Relaxed structures: TiO2

The amount of Nb in strained TiO2 was varied, by putting it in place of one Ti atom in cells of 30 and 12 atoms. In each cell the atoms and the lattice normal to the strained plane relaxed.

Nb substituting for Ti in TiO2 (I41/amd), under -1% of biaxial strain in the (001) plane, 10% Nb, spin-polarized, relaxed in PBEsol (VASP):
{"group": "I-4", "cell": {"a": 8.353, "c": 9.812}, "sites": [["Nb", "2a", 0, 0, 0], ["O", "4e", 0, 0, 0.2068], ["O", "4f", 0, 0.5, 0.0446], ["O", "8g", 0.0993, 0.7001, 0.7049], ["O", "8g", 0.1003, 0.6991, 0.2962], ["O", "8g", 0.1006, 0.2011, 0.9528], ["O", "8g", 0.1012, 0.2004, 0.5444], ["Ti", "2c", 0, 0.5, 0.25], ["Ti", "8g", 0.096, 0.6998, 0.5001], ["Ti", "8g", 0.1026, 0.2027, 0.7458]]}

Nb substituting for Ti in TiO2 (I41/amd), under -1% of biaxial strain in the (001) plane, 25% Nb, spin-polarized, relaxed in PBEsol (VASP):
{"group": "C222", "cell": {"a": 5.283, "b": 10.006, "c": 5.283}, "sites": [["Nb", "2a", 0, 0, 0], ["O", "4g", 0, 0.2035, 0], ["O", "4h", 0, 0.297, 0.5], ["O", "8l", 0.2486, 0.4523, 0.2519], ["Ti", "2c", 0, 0.5, 0.5], ["Ti", "4k", 0.25, 0.25, 0.2563]]}
